Relaxed structures: TiPtSi

In TiPtSi, one Pt atom in 12 was replaced by Zn or Au. All runs used one cell of 36 atoms, in which the atoms and the lattice relaxed.

TiPtSi (P63mc), relaxed in vdW-DF2 (VASP):
{"group": "P6_3mc", "cell": {"a": 4.23, "c": 6.468}, "sites": [["Pt", "2b", "1/3", "2/3", 0.8248], ["Si", "2b", "1/3", "2/3", 0.2205], ["Ti", "2a", 0, 0, 0.4973]]}

TiPtSi (P63mc), relaxed in HSE06 (our DFT code):
{"group": "P6_3mc", "cell": {"a": 4.107, "c": 6.24}, "sites": [["Pt", "2b", "1/3", "2/3", 0.8217], ["Si", "2b", "1/3", "2/3", 0.223], ["Ti", "2a", 0, 0, 0.498]]}

Zn substituting for Pt in TiPtSi (P63mc), 1 in 12, relaxed in r2SCAN (our DFT code):
{"group": "P31m", "cell": {"a": 7.141, "c": 12.435}, "sites": [["Pt", "1a", 0, 0, 0.4103], ["Pt", "2b", "1/3", "2/3", 0.4114], ["Pt", "2b", "1/3", "2/3", 0.9102], ["Pt", "3c", 0, 0.3305, 0.6628], ["Pt", "3c", 0, 0.3331, 0.1589], ["Si", "1a", 0, 0, 0.1169], ["Si", "1a", 0, 0, 0.6122], ["Si", "2b", "1/3", "2/3", 0.1084], ["Si", "2b", "1/3", "2/3", 0.6127], ["Si", "3c", 0, 0.3331, 0.3607], ["Si", "3c", 0, 0.3366, 0.8649], ["Ti", "3c", 0, 0.6633, 0.7509], ["Ti", "3c", 0, 0.6638, 0.2492], ["Ti", "3c", 0, 0.6665, 0.5], ["Ti", "3c", 0, 0.6845, 0.0002], ["Zn", "1a", 0, 0, 0.8888]]}

Zn substituting for Pt in TiPtSi (P63mc), 1 in 12, relaxed in PBEsol (our DFT code):
{"group": "P31m", "cell": {"a": 7.144, "c": 12.145}, "sites": [["Pt", "1a", 0, 0, 0.4067], ["Pt", "2b", "1/3", "2/3", 0.4088], ["Pt", "2b", "1/3", "2/3", 0.9075], ["Pt", "3c", 0, 0.3307, 0.6601], ["Pt", "3c", 0, 0.3344, 0.1558], ["Si", "1a", 0, 0, 0.1204], ["Si", "1a", 0, 0, 0.613], ["Si", "2b", "1/3", "2/3", 0.1105], ["Si", "2b", "1/3", "2/3", 0.6148], ["Si", "3c", 0, 0.3336, 0.3624], ["Si", "3c", 0, 0.336, 0.8669], ["Ti", "3c", 0, 0.6641, 0.7512], ["Ti", "3c", 0, 0.665, 0.2504], ["Ti", "3c", 0, 0.666, 0.5006], ["Ti", "3c", 0, 0.6833, 0.0011], ["Zn", "1a", 0, 0, 0.8878]]}

Zn substituting for Pt in TiPtSi (P63mc), 1 in 12, relaxed in vdW-DF2 (VASP):
{"group": "P31m", "cell": {"a": 7.332, "c": 12.832}, "sites": [["Pt", "1a", 0, 0, 0.4118], ["Pt", "2b", "1/3", "2/3", 0.4125], ["Pt", "2b", "1/3", "2/3", 0.9113], ["Pt", "3c", 0, 0.3305, 0.664], ["Pt", "3c", 0, 0.3332, 0.1598], ["Si", "1a", 0, 0, 0.1137], ["Si", "1a", 0, 0, 0.6113], ["Si", "2b", "1/3", "2/3", 0.1082], ["Si", "2b", "1/3", "2/3", 0.6116], ["Si", "3c", 0, 0.3331, 0.3597], ["Si", "3c", 0, 0.3363, 0.8641], ["Ti", "3c", 0, 0.6632, 0.7499], ["Ti", "3c", 0, 0.6645, 0.2494], ["Ti", "3c", 0, 0.6665, 0.4994], ["Ti", "3c", 0, 0.6833, 0.0005], ["Zn", "1a", 0, 0, 0.8916]]}

Zn substituting for Pt in TiPtSi (P63mc), 1 in 12, relaxed in HSE06 (our DFT code):
{"group": "P31m", "cell": {"a": 7.13, "c": 12.329}, "sites": [["Pt", "1a", 0, 0, 0.4096], ["Pt", "2b", "1/3", "2/3", 0.4109], ["Pt", "2b", "1/3", "2/3", 0.909], ["Pt", "3c", 0, 0.3297, 0.6618], ["Pt", "3c", 0, 0.3327, 0.1586], ["Si", "1a", 0, 0, 0.1181], ["Si", "1a", 0, 0, 0.6127], ["Si", "2b", "1/3", "2/3", 0.1088], ["Si", "2b", "1/3", "2/3", 0.614], ["Si", "3c", 0, 0.3328, 0.3615], ["Si", "3c", 0, 0.3376, 0.8658], ["Ti", "3c", 0, 0.6628, 0.7515], ["Ti", "3c", 0, 0.6631, 0.2489], ["Ti", "3c", 0, 0.666, 0.5003], ["Ti", "3c", 0, 0.6853, 0], ["Zn", "1a", 0, 0, 0.8851]]}

Au substituting for Pt in TiPtSi (P63mc), 1 in 12, relaxed in r2SCAN (our DFT code):
{"group": "P31m", "cell": {"a": 7.154, "c": 12.506}, "sites": [["Au", "1a", 0, 0, 0.9044], ["Pt", "1a", 0, 0, 0.4109], ["Pt", "2b", "1/3", "2/3", 0.4106], ["Pt", "2b", "1/3", "2/3", 0.9116], ["Pt", "3c", 0, 0.3323, 0.1604], ["Pt", "3c", 0, 0.333, 0.6608], ["Si", "1a", 0, 0, 0.1149], ["Si", "1a", 0, 0, 0.6106], ["Si", "2b", "1/3", "2/3", 0.1122], ["Si", "2b", "1/3", "2/3", 0.6105], ["Si", "3c", 0, 0.3329, 0.3612], ["Si", "3c", 0, 0.3407, 0.8599], ["Ti", "3c", 0, 0.6652, 0.2505], ["Ti", "3c", 0, 0.6656, 0.0022], ["Ti", "3c", 0, 0.6664, 0.4989], ["Ti", "3c", 0, 0.6664, 0.7479]]}

Au substituting for Pt in TiPtSi (P63mc), 1 in 12, relaxed in PBEsol (our DFT code):
{"group": "P31m", "cell": {"a": 7.154, "c": 12.219}, "sites": [["Au", "1a", 0, 0, 0.9017], ["Pt", "1a", 0, 0, 0.4077], ["Pt", "2b", "1/3", "2/3", 0.4079], ["Pt", "2b", "1/3", "2/3", 0.9088], ["Pt", "3c", 0, 0.3325, 0.1577], ["Pt", "3c", 0, 0.3329, 0.658], ["Si", "1a", 0, 0, 0.1175], ["Si", "1a", 0, 0, 0.6121], ["Si", "2b", "1/3", "2/3", 0.1142], ["Si", "2b", "1/3", "2/3", 0.6124], ["Si", "3c", 0, 0.333, 0.3631], ["Si", "3c", 0, 0.3401, 0.862], ["Ti", "3c", 0, 0.6652, 0.2512], ["Ti", "3c", 0, 0.666, 0.0028], ["Ti", "3c", 0, 0.6662, 0.7489], ["Ti", "3c", 0, 0.6664, 0.4998]]}

Au substituting for Pt in TiPtSi (P63mc), 1 in 12, relaxed in vdW-DF2 (VASP):
{"group": "P31m", "cell": {"a": 7.345, "c": 12.913}, "sites": [["Au", "1a", 0, 0, 0.9041], ["Pt", "1a", 0, 0, 0.4122], ["Pt", "2b", "1/3", "2/3", 0.4118], ["Pt", "2b", "1/3", "2/3", 0.9131], ["Pt", "3c", 0, 0.3322, 0.1617], ["Pt", "3c", 0, 0.3329, 0.6617], ["Si", "1a", 0, 0, 0.1137], ["Si", "1a", 0, 0, 0.6099], ["Si", "2b", "1/3", "2/3", 0.1114], ["Si", "2b", "1/3", "2/3", 0.6096], ["Si", "3c", 0, 0.3329, 0.3604], ["Si", "3c", 0, 0.3424, 0.8589], ["Ti", "3c", 0, 0.6651, 0.2505], ["Ti", "3c", 0, 0.666, 0.0028], ["Ti", "3c", 0, 0.6664, 0.4984], ["Ti", "3c", 0, 0.6664, 0.7472]]}

Au substituting for Pt in TiPtSi (P63mc), 1 in 12, relaxed in HSE06 (our DFT code):
{"group": "P31m", "cell": {"a": 7.143, "c": 12.393}, "sites": [["Au", "1a", 0, 0, 0.9037], ["Pt", "1a", 0, 0, 0.4099], ["Pt", "2b", "1/3", "2/3", 0.4098], ["Pt", "2b", "1/3", "2/3", 0.9109], ["Pt", "3c", 0, 0.3322, 0.1596], ["Pt", "3c", 0, 0.3328, 0.6601], ["Si", "1a", 0, 0, 0.1159], ["Si", "1a", 0, 0, 0.6112], ["Si", "2b", "1/3", "2/3", 0.1132], ["Si", "2b", "1/3", "2/3", 0.6113], ["Si", "3c", 0, 0.3329, 0.362], ["Si", "3c", 0, 0.3405, 0.8607], ["Ti", "3c", 0, 0.6651, 0.2504], ["Ti", "3c", 0, 0.6656, 0.0021], ["Ti", "3c", 0, 0.6662, 0.748], ["Ti", "3c", 0, 0.6663, 0.4988]]}
